Relaxed structures: GeSi5

One point defect at a time was put into GeSi5: Ge vacancy; Li interstitial. The perfect cell has 36 atoms. Its lattice was held, and the atoms relaxed.

GeSi5 (C2/m), relaxed in LDA (GPAW):
{"group": "C2/m", "cell": {"a": 14.294, "b": 3.832, "c": 9.168, "beta": 106.05}, "sites": [["Ge", "4i", 0.1319, 0, 0.7016], ["Si", "4i", 0.0324, 0.5, 0.631], ["Si", "4i", 0.0764, 0, 0.0909], ["Si", "4i", 0.0904, 0.5, 0.2433], ["Si", "4i", 0.2017, 0, 0.9686], ["Si", "4i", 0.2422, 0.5, 0.4244]]}

A neutral Ge vacancy in GeSi5 (C2/m), 36-atom cell, relaxed in LDA (GPAW):
35
Lattice="-2.5317 0 8.8117 -7.147 -5.7487 0.0025 7.147 -5.7487 -0.0025" pbc="T T T"
Si -2.96 -7.671 0.288
Si -2.96 -3.826 0.288
Si 4.182 -5.749 0.477
Si 0.845 -7.685 0.815
Si -6.284 -5.749 0.802
Si 0.845 -3.812 0.815
Si 0.596 -9.609 2.173
Si 0.759 -5.749 2.158
Si 0.596 -1.888 2.173
Ge -2.628 -7.742 2.645
Ge -2.628 -3.756 2.645
Si -1.553 -9.844 3.203
Si -1.349 -5.749 3.246
Si -1.553 -1.653 3.203
Si 2.641 -5.749 3.601
Si -4.779 -7.661 3.733
Si -4.779 -3.837 3.733
Si 2.28 -7.618 5.011
Si 2.28 -3.88 5.011
Si -4.915 -5.749 5.078
Si -1.154 -9.612 5.514
Si -1.154 -1.885 5.514
Si -1.126 -5.749 5.557
Ge 0.148 -7.656 6.146
Ge 0.148 -3.842 6.146
Ge -7.033 -5.749 6.199
Si -3.21 -9.592 6.681
Si -3.198 -5.749 6.667
Si -3.21 -1.906 6.681
Si -3.397 -7.664 8.01
Si -3.397 -3.833 8.01
Si 3.699 -5.749 8.058
Si 0.441 -7.644 8.573
Si -6.714 -5.749 8.555
Si 0.441 -3.853 8.573

A neutral Li interstitial in GeSi5 (C2/m), 36-atom cell, relaxed in LDA (GPAW):
37
Lattice="-2.5317 0 8.8117 -7.147 -5.7487 0.0025 7.147 -5.7487 -0.0025" pbc="T T T"
Si -2.933 -7.624 0.284
Si 4.178 -5.749 0.286
Si -2.933 -3.874 0.284
Si 0.869 -7.714 0.832
Si -6.292 -5.749 0.797
Si 0.869 -3.783 0.832
Si 0.699 -5.749 2.133
Si 0.672 -9.615 2.168
Si 0.672 -1.883 2.168
Ge -2.643 -7.674 2.633
Ge 4.497 -5.749 2.637
Ge -2.643 -3.823 2.633
Si -1.397 -5.749 3.197
Si -1.404 -9.586 3.261
Si -1.404 -1.912 3.261
Si -4.761 -7.674 3.748
Si -4.761 -3.824 3.748
Si 2.382 -5.749 3.751
Si -4.954 -5.749 5.043
Si 2.223 -7.662 5.075
Si 2.223 -3.836 5.075
Si -1.142 -5.749 5.49
Si -1.149 -9.583 5.564
Si -1.149 -1.914 5.564
Ge 0.099 -7.671 6.185
Ge -7.052 -5.749 6.186
Ge 0.099 -3.827 6.185
Si -3.247 -5.749 6.618
Si -3.219 -9.586 6.672
Si -3.219 -1.912 6.672
Si -3.372 -7.663 8.001
Li -1.104 -5.749 8.05
Si 3.744 -5.749 8.01
Si -3.372 -3.835 8.001
Si -6.722 -5.749 8.532
Si 0.474 -7.715 8.554
Si 0.474 -3.783 8.554
